Monoclinic Pb6STe4Se from first principles

Pb6STe4Se was derived from Pb6STe5 (C2/m; itself made from PbTe by substitution) by replacing 20% of the Te by Se in an ordered pattern.

Method
We optimised the atoms and lattice with plane-wave HSE06 in VASP, keeping the symmetry. For comparison we relaxed it with r2SCAN (VASP) and the machine-learned potential MACE-MPA-0.

Computing times, on virtual CPUs of a shared Intel Xeon server
Method | k-points | One run
HSE06 (VASP) | 3×2×3 | 9.4 min on 16 CPUs
r2SCAN (VASP) | 5×3×5 | 4.4 min on 4 CPUs
mTASK (VASP) | 5×3×5 | 6.5 min on 2 CPUs
MACE-MPA-0 | n/a | under 1 s on 1 CPU
One run is the wall time to compute the 12-atom cell from scratch, at fixed geometry with those k-points, plus any analysis of its bands, orbitals and charges, which differs between methods. Semilocal runs correct the energies, forces and stresses of HSE06 (VASP) for a coarse k-mesh, and a single run's time leaves them out.

Spin-orbit coupling is left out of the properties listed below, though the crystal holds Pb and Te. The formation energy's elemental references include the S8 molecule. The HSE06 k-mesh is coarse, which can put its gap about 0.1 eV off.

Properties
Property | HSE06 | r2SCAN | MACE-MPA-0
Band gap (eV) | 1.11 | 0.98 | n/a
Formation energy (eV/atom) | −0.490 | −0.550 | −0.462
Volume per atom (Å³) | 32.34 | 32.51 | 33.13

In HSE06 the gap is direct. mTASK in the program VASP disagrees on the band gap, giving 1.69 eV. PBEsol in the program GPAW disagrees on the band gap, giving 0.45 eV.

Stability
At 0 K, MACE-MPA-0 finds a vibration that is very soft or unstable. Its HSE06 energy of mixing from Pb6STe5 and Pb6SSe5 in the C2/m structure is +4 meV/atom.

Structure
The crystal is monoclinic (Cm). Its primitive cell in POSCAR format:
Pb6STe4Se
1.0
0 0 -4.4993
0.0122 -7.8223 0
-11.0319 3.9271 2.2497
S Se Te Pb
1 1 4 6
Direct
0.9984 0.0043 0.9969
0.666 0.0088 0.3319
0.3323 0.004 0.6645
0.503 0.5099 0.0059
0.1598 0.4954 0.3195
0.8344 0.5065 0.6688
0.0867 0.771 0.1734
0.7482 0.7434 0.4964
0.4222 0.7622 0.8443
0.578 0.217 0.156
0.2467 0.2431 0.4934
0.9245 0.2344 0.849